Relaxed structures: Si4C

In Si4C, one Si atom in 32 (site 4 of 5) was replaced by P, As or Bi. All runs used one cell of 40 atoms, in which the atoms and the lattice relaxed.

Si4C (C2), relaxed in r2SCAN+D4+SOC:
{"group": "C2", "cell": {"a": 10.972, "b": 4.988, "c": 7.811, "beta": 133.93}, "sites": [["C", "4c", 0.1956, 0.6481, 0.0833], ["Si", "2a", 0, 0.8258, 0], ["Si", "2b", 0, 0.6487, 0.5], ["Si", "4c", 0.0925, 0.1476, 0.2853], ["Si", "4c", 0.136, 0.3962, 0.8461], ["Si", "4c", 0.2152, 0.9459, 0.6411]]}

P substituting for Si (site 4 of 5) in Si4C (C2), 1 in 32, relaxed in r2SCAN:
{"group": "C2", "cell": {"a": 15.649, "b": 9.98, "c": 10.951, "beta": 133.78}, "sites": [["C", "4c", 0.0411, 0.9225, 0.6901], ["C", "4c", 0.0413, 0.6766, 0.1944], ["C", "4c", 0.0416, 0.4265, 0.6957], ["C", "4c", 0.0421, 0.1756, 0.1969], ["P", "2b", 0, 0.8322, 0.5], ["Si", "2a", 0, 0.0881, 0], ["Si", "2a", 0, 0.587, 0], ["Si", "2b", 0, 0.3375, 0.5], ["Si", "4c", 0.0754, 0.5528, 0.3616], ["Si", "4c", 0.0766, 0.3016, 0.8635], ["Si", "4c", 0.0777, 0.8002, 0.8642], ["Si", "4c", 0.0784, 0.0514, 0.3667], ["Si", "4c", 0.142, 0.426, 0.0923], ["Si", "4c", 0.1426, 0.9287, 0.0911], ["Si", "4c", 0.1426, 0.6766, 0.5916], ["Si", "4c", 0.143, 0.1774, 0.5933], ["Si", "4c", 0.1785, 0.5278, 0.7845], ["Si", "4c", 0.1786, 0.7771, 0.2818], ["Si", "4c", 0.179, 0.2789, 0.2864], ["Si", "4c", 0.18, 0.0257, 0.7832], ["Si", "4c", 0.2486, 0.1749, 0.9978], ["Si", "4c", 0.2499, 0.4272, 0.503]]}

P substituting for Si (site 4 of 5) in Si4C (C2), 1 in 32, relaxed in PBEsol:
{"group": "C2", "cell": {"a": 15.559, "b": 9.965, "c": 10.877, "beta": 133.47}, "sites": [["C", "4c", 0.0401, 0.922, 0.6884], ["C", "4c", 0.0407, 0.6767, 0.194], ["C", "4c", 0.0411, 0.4265, 0.6954], ["C", "4c", 0.0414, 0.1752, 0.1968], ["P", "2b", 0, 0.833, 0.5], ["Si", "2a", 0, 0.0902, 0], ["Si", "2a", 0, 0.5889, 0], ["Si", "2b", 0, 0.3394, 0.5], ["Si", "4c", 0.0746, 0.5531, 0.3602], ["Si", "4c", 0.076, 0.3016, 0.8623], ["Si", "4c", 0.0769, 0.8006, 0.8623], ["Si", "4c", 0.0774, 0.0511, 0.3656], ["Si", "4c", 0.1411, 0.4259, 0.0922], ["Si", "4c", 0.1417, 0.9292, 0.0901], ["Si", "4c", 0.1423, 0.1776, 0.5931], ["Si", "4c", 0.1423, 0.6767, 0.5915], ["Si", "4c", 0.1782, 0.7758, 0.2808], ["Si", "4c", 0.1784, 0.5267, 0.7845], ["Si", "4c", 0.1786, 0.2778, 0.2869], ["Si", "4c", 0.1795, 0.0241, 0.7826], ["Si", "4c", 0.2486, 0.1754, 0.9975], ["Si", "4c", 0.2499, 0.428, 0.5039]]}

P substituting for Si (site 4 of 5) in Si4C (C2), 1 in 32, relaxed in r2SCAN+D4+SOC:
{"group": "C2", "cell": {"a": 15.622, "b": 9.946, "c": 10.925, "beta": 133.83}, "sites": [["C", "4c", 0.041, 0.9223, 0.6899], ["C", "4c", 0.0412, 0.6766, 0.1944], ["C", "4c", 0.0416, 0.4265, 0.6956], ["C", "4c", 0.042, 0.1755, 0.1969], ["P", "2b", 0, 0.8322, 0.5], ["Si", "2a", 0, 0.0881, 0], ["Si", "2a", 0, 0.5871, 0], ["Si", "2b", 0, 0.3376, 0.5], ["Si", "4c", 0.0754, 0.5528, 0.3616], ["Si", "4c", 0.0766, 0.3016, 0.8635], ["Si", "4c", 0.0777, 0.8003, 0.8642], ["Si", "4c", 0.0783, 0.0513, 0.3667], ["Si", "4c", 0.1419, 0.426, 0.0924], ["Si", "4c", 0.1426, 0.9289, 0.0911], ["Si", "4c", 0.1426, 0.6768, 0.5916], ["Si", "4c", 0.143, 0.1775, 0.5933], ["Si", "4c", 0.1785, 0.5277, 0.7845], ["Si", "4c", 0.1786, 0.777, 0.2818], ["Si", "4c", 0.179, 0.2788, 0.2866], ["Si", "4c", 0.18, 0.0255, 0.7832], ["Si", "4c", 0.2486, 0.1751, 0.9978], ["Si", "4c", 0.2499, 0.4274, 0.503]]}

P substituting for Si (site 4 of 5) in Si4C (C2), 1 in 32, relaxed in HSE06:
{"group": "C2", "cell": {"a": 15.554, "b": 9.966, "c": 10.892, "beta": 133.46}, "sites": [["C", "4c", 0.0406, 0.9222, 0.6889], ["C", "4c", 0.041, 0.6766, 0.1944], ["C", "4c", 0.0414, 0.4265, 0.6956], ["C", "4c", 0.0419, 0.1753, 0.197], ["P", "2b", 0, 0.833, 0.5], ["Si", "2a", 0, 0.0892, 0], ["Si", "2a", 0, 0.5881, 0], ["Si", "2b", 0, 0.3387, 0.5], ["Si", "4c", 0.0749, 0.5531, 0.361], ["Si", "4c", 0.0763, 0.3017, 0.8629], ["Si", "4c", 0.0772, 0.8005, 0.8632], ["Si", "4c", 0.0779, 0.0514, 0.3664], ["Si", "4c", 0.1414, 0.4259, 0.0922], ["Si", "4c", 0.142, 0.9288, 0.0904], ["Si", "4c", 0.1422, 0.6765, 0.5916], ["Si", "4c", 0.1426, 0.1776, 0.5933], ["Si", "4c", 0.1783, 0.7765, 0.2813], ["Si", "4c", 0.1785, 0.5271, 0.7848], ["Si", "4c", 0.1789, 0.2784, 0.2868], ["Si", "4c", 0.1797, 0.0249, 0.7828], ["Si", "4c", 0.2486, 0.1749, 0.9977], ["Si", "4c", 0.2498, 0.4274, 0.5034]]}

As substituting for Si (site 4 of 5) in Si4C (C2), 1 in 32, relaxed in r2SCAN:
{"group": "C2", "cell": {"a": 15.685, "b": 9.968, "c": 11.146, "beta": 134.06}, "sites": [["As", "2b", 0, 0.8412, 0.5], ["C", "4c", 0.0417, 0.4249, 0.6957], ["C", "4c", 0.0421, 0.6751, 0.1944], ["C", "4c", 0.0431, 0.1785, 0.195], ["C", "4c", 0.0481, 0.9302, 0.724], ["Si", "2a", 0, 0.0881, 0], ["Si", "2a", 0, 0.5862, 0], ["Si", "2b", 0, 0.3357, 0.5], ["Si", "4c", 0.0759, 0.5516, 0.3614], ["Si", "4c", 0.0761, 0.0531, 0.3579], ["Si", "4c", 0.0766, 0.3025, 0.8637], ["Si", "4c", 0.0792, 0.8011, 0.8754], ["Si", "4c", 0.14, 0.1705, 0.5903], ["Si", "4c", 0.1429, 0.6714, 0.5911], ["Si", "4c", 0.1434, 0.4269, 0.0904], ["Si", "4c", 0.145, 0.9258, 0.101], ["Si", "4c", 0.1785, 0.5276, 0.7846], ["Si", "4c", 0.1794, 0.0281, 0.7902], ["Si", "4c", 0.1802, 0.2807, 0.2826], ["Si", "4c", 0.1827, 0.7747, 0.2908], ["Si", "4c", 0.2497, 0.6764, 0.9989], ["Si", "4c", 0.25, 0.4254, 0.4988]]}

As substituting for Si (site 4 of 5) in Si4C (C2), 1 in 32, relaxed in PBEsol:
{"group": "C2", "cell": {"a": 15.575, "b": 10.008, "c": 10.962, "beta": 133.62}, "sites": [["As", "2b", 0, 0.8329, 0.5], ["C", "4c", 0.0413, 0.4255, 0.6955], ["C", "4c", 0.0413, 0.676, 0.1942], ["C", "4c", 0.0415, 0.1772, 0.1952], ["C", "4c", 0.0438, 0.9279, 0.7048], ["Si", "2a", 0, 0.0905, 0], ["Si", "2a", 0, 0.5888, 0], ["Si", "2b", 0, 0.339, 0.5], ["Si", "4c", 0.0748, 0.5513, 0.3586], ["Si", "4c", 0.0764, 0.3022, 0.8628], ["Si", "4c", 0.0771, 0.0535, 0.362], ["Si", "4c", 0.0772, 0.8011, 0.8669], ["Si", "4c", 0.141, 0.1755, 0.5917], ["Si", "4c", 0.1418, 0.427, 0.091], ["Si", "4c", 0.142, 0.9275, 0.0939], ["Si", "4c", 0.147, 0.6688, 0.5939], ["Si", "4c", 0.1782, 0.2791, 0.2838], ["Si", "4c", 0.1792, 0.5253, 0.7865], ["Si", "4c", 0.18, 0.775, 0.285], ["Si", "4c", 0.1802, 0.0276, 0.787], ["Si", "4c", 0.2497, 0.9268, 0.4982], ["Si", "4c", 0.2499, 0.1771, 0.0005]]}

As substituting for Si (site 4 of 5) in Si4C (C2), 1 in 32, relaxed in r2SCAN+D4+SOC:
{"group": "C2", "cell": {"a": 15.64, "b": 9.942, "c": 11.114, "beta": 134.05}, "sites": [["As", "2b", 0, 0.8415, 0.5], ["C", "4c", 0.0417, 0.4248, 0.6957], ["C", "4c", 0.0421, 0.675, 0.1944], ["C", "4c", 0.0431, 0.1785, 0.195], ["C", "4c", 0.0481, 0.9302, 0.7243], ["Si", "2a", 0, 0.0881, 0], ["Si", "2a", 0, 0.5863, 0], ["Si", "2b", 0, 0.3357, 0.5], ["Si", "4c", 0.0759, 0.5516, 0.3614], ["Si", "4c", 0.0761, 0.0531, 0.3579], ["Si", "4c", 0.0766, 0.3025, 0.8637], ["Si", "4c", 0.0793, 0.801, 0.8756], ["Si", "4c", 0.1399, 0.1704, 0.5902], ["Si", "4c", 0.1427, 0.6715, 0.591], ["Si", "4c", 0.1434, 0.427, 0.0904], ["Si", "4c", 0.145, 0.9258, 0.1011], ["Si", "4c", 0.1786, 0.5275, 0.7846], ["Si", "4c", 0.1793, 0.0281, 0.7902], ["Si", "4c", 0.1803, 0.2807, 0.2827], ["Si", "4c", 0.1828, 0.7745, 0.291], ["Si", "4c", 0.2497, 0.6765, 0.9988], ["Si", "4c", 0.2499, 0.4255, 0.4988]]}

Bi substituting for Si (site 4 of 5) in Si4C (C2), 1 in 32, relaxed in r2SCAN:
{"group": "C2", "cell": {"a": 15.759, "b": 10.037, "c": 11.231, "beta": 134.14}, "sites": [["Bi", "2b", 0, 0.8432, 0.5], ["C", "4c", 0.042, 0.4235, 0.6967], ["C", "4c", 0.0421, 0.1817, 0.1919], ["C", "4c", 0.0429, 0.6745, 0.1954], ["C", "4c", 0.0521, 0.9409, 0.7416], ["Si", "2a", 0, 0.0883, 0], ["Si", "2a", 0, 0.5861, 0], ["Si", "2b", 0, 0.3353, 0.5], ["Si", "4c", 0.0755, 0.0573, 0.3538], ["Si", "4c", 0.0768, 0.5471, 0.3591], ["Si", "4c", 0.0778, 0.3032, 0.8659], ["Si", "4c", 0.0784, 0.8025, 0.8779], ["Si", "4c", 0.1394, 0.1702, 0.5896], ["Si", "4c", 0.1443, 0.9235, 0.1027], ["Si", "4c", 0.1448, 0.4287, 0.0906], ["Si", "4c", 0.1538, 0.6558, 0.5977], ["Si", "4c", 0.1792, 0.2805, 0.2791], ["Si", "4c", 0.1804, 0.5232, 0.7884], ["Si", "4c", 0.1808, 0.0337, 0.7963], ["Si", "4c", 0.1838, 0.7743, 0.294], ["Si", "4c", 0.2468, 0.6797, 0.9929], ["Si", "4c", 0.2486, 0.9232, 0.5032]]}

Bi substituting for Si (site 4 of 5) in Si4C (C2), 1 in 32, relaxed in PBEsol:
{"group": "C2", "cell": {"a": 15.683, "b": 10.017, "c": 11.172, "beta": 133.97}, "sites": [["Bi", "2b", 0, 0.8441, 0.5], ["C", "4c", 0.0415, 0.4232, 0.6963], ["C", "4c", 0.0416, 0.1819, 0.1914], ["C", "4c", 0.0427, 0.6742, 0.1953], ["C", "4c", 0.0514, 0.9403, 0.7408], ["Si", "2a", 0, 0.0904, 0], ["Si", "2a", 0, 0.588, 0], ["Si", "2b", 0, 0.3376, 0.5], ["Si", "4c", 0.0752, 0.0579, 0.353], ["Si", "4c", 0.0758, 0.547, 0.3569], ["Si", "4c", 0.077, 0.3035, 0.8645], ["Si", "4c", 0.0775, 0.8022, 0.8771], ["Si", "4c", 0.1382, 0.17, 0.589], ["Si", "4c", 0.1434, 0.9236, 0.1029], ["Si", "4c", 0.1442, 0.4294, 0.0899], ["Si", "4c", 0.1537, 0.6545, 0.5974], ["Si", "4c", 0.179, 0.28, 0.2783], ["Si", "4c", 0.1805, 0.5217, 0.7892], ["Si", "4c", 0.1805, 0.0333, 0.7965], ["Si", "4c", 0.1842, 0.7727, 0.2948], ["Si", "4c", 0.2468, 0.6807, 0.9923], ["Si", "4c", 0.2484, 0.9239, 0.5034]]}

Bi substituting for Si (site 4 of 5) in Si4C (C2), 1 in 32, relaxed in r2SCAN+D4+SOC:
{"group": "C2", "cell": {"a": 15.715, "b": 10.009, "c": 11.201, "beta": 134.13}, "sites": [["Bi", "2b", 0, 0.8421, 0.5], ["C", "4c", 0.042, 0.4234, 0.6967], ["C", "4c", 0.0421, 0.1818, 0.1919], ["C", "4c", 0.0429, 0.6745, 0.1954], ["C", "4c", 0.0522, 0.941, 0.7423], ["Si", "2a", 0, 0.0885, 0], ["Si", "2a", 0, 0.5862, 0], ["Si", "2b", 0, 0.3353, 0.5], ["Si", "4c", 0.0756, 0.0574, 0.3538], ["Si", "4c", 0.0767, 0.5471, 0.3588], ["Si", "4c", 0.0778, 0.3032, 0.8659], ["Si", "4c", 0.0784, 0.8025, 0.8782], ["Si", "4c", 0.1393, 0.1701, 0.5896], ["Si", "4c", 0.1443, 0.9236, 0.103], ["Si", "4c", 0.1449, 0.4289, 0.0905], ["Si", "4c", 0.1539, 0.6554, 0.5977], ["Si", "4c", 0.1792, 0.2807, 0.279], ["Si", "4c", 0.1804, 0.5231, 0.7885], ["Si", "4c", 0.1806, 0.0337, 0.7962], ["Si", "4c", 0.184, 0.7742, 0.2942], ["Si", "4c", 0.2468, 0.6799, 0.9929], ["Si", "4c", 0.2485, 0.9234, 0.5032]]}

Bi substituting for Si (site 4 of 5) in Si4C (C2), 1 in 32, relaxed in HSE06:
{"group": "C2", "cell": {"a": 15.709, "b": 10.014, "c": 11.197, "beta": 134.08}, "sites": [["Bi", "2b", 0, 0.8445, 0.5], ["C", "4c", 0.0418, 0.4234, 0.6963], ["C", "4c", 0.042, 0.1817, 0.1918], ["C", "4c", 0.0428, 0.6743, 0.1954], ["C", "4c", 0.0518, 0.9402, 0.7408], ["Si", "2a", 0, 0.0892, 0], ["Si", "2a", 0, 0.587, 0], ["Si", "2b", 0, 0.3362, 0.5], ["Si", "4c", 0.0752, 0.0573, 0.3532], ["Si", "4c", 0.0763, 0.5473, 0.3583], ["Si", "4c", 0.0772, 0.3034, 0.865], ["Si", "4c", 0.078, 0.8024, 0.8776], ["Si", "4c", 0.1389, 0.17, 0.5893], ["Si", "4c", 0.1439, 0.9235, 0.1028], ["Si", "4c", 0.1445, 0.4289, 0.0901], ["Si", "4c", 0.1531, 0.6561, 0.5972], ["Si", "4c", 0.1791, 0.2802, 0.2788], ["Si", "4c", 0.1803, 0.5226, 0.7885], ["Si", "4c", 0.1807, 0.0333, 0.7965], ["Si", "4c", 0.1839, 0.7736, 0.2943], ["Si", "4c", 0.2469, 0.68, 0.9928], ["Si", "4c", 0.2486, 0.9233, 0.5034]]}
